Ta3Nb3Ga2 (Pmm2)

This crystal was built from Ta3Nb3Pb2 (Pmm2; itself made from Nb3Sn by substitution) by replacing Pb by Ga.

Method
The geometry is from PBEsol (VASP, 450 eV cutoff) under symmetry constraints. Values from the machine-learned potential MACE-MPA-0 follow a separate relaxation.

Computing times, on virtual CPUs of a shared server
Method | k-points | One run
PBEsol (VASP) | 7×7×7 | 5 min on 1 CPU
MACE-MPA-0 | n/a | under 1 s on 1 CPU
One run is the wall time to compute the 8-atom cell from scratch, at fixed geometry with those k-points, plus any analysis of its bands, orbitals and charges, which differs between methods.

The density of states is a broadened average over interpolated bands, and can be 20% or more from the value at the Fermi level itself.

Structure
The crystal is orthorhombic (Pmm2). Its primitive cell in JSON:
{"lattice_angstrom": [[5.1833, 0.0, 0.0], [0.0, 5.0684, 0.0], [0.0, 0.0, 5.1254]], "species": ["Nb", "Nb", "Nb", "Ta", "Ta", "Ta", "Ga", "Ga"], "fractional": [[0.0, 0.5, 0.7459], [0.5, 0.2465, 0.0011], [0.5, 0.7535, 0.0011], [0.0, 0.5, 0.254], [0.7516, 0.0, 0.4987], [0.2484, 0.0, 0.4987], [0.0, 0.0, 0.9986], [0.5, 0.5, 0.5017]]}

Properties
Property | Method and value
Formation energy (eV/atom) | PBEsol gives −0.157, MACE-MPA-0 gives −0.173
Volume per atom (Å³) | PBEsol gives 16.83, MACE-MPA-0 gives 17.14
Bulk modulus (GPa) | MACE-MPA-0 gives 125
Density of states at E_F (states/eV per atom) | PBEsol gives 1.39

It has no band gap in PBEsol, and the states at the Fermi level are mainly Nb d and Ta d.

Stability
At 0 K, MACE-MPA-0 finds no imaginary vibration in a supercell of 64 atoms.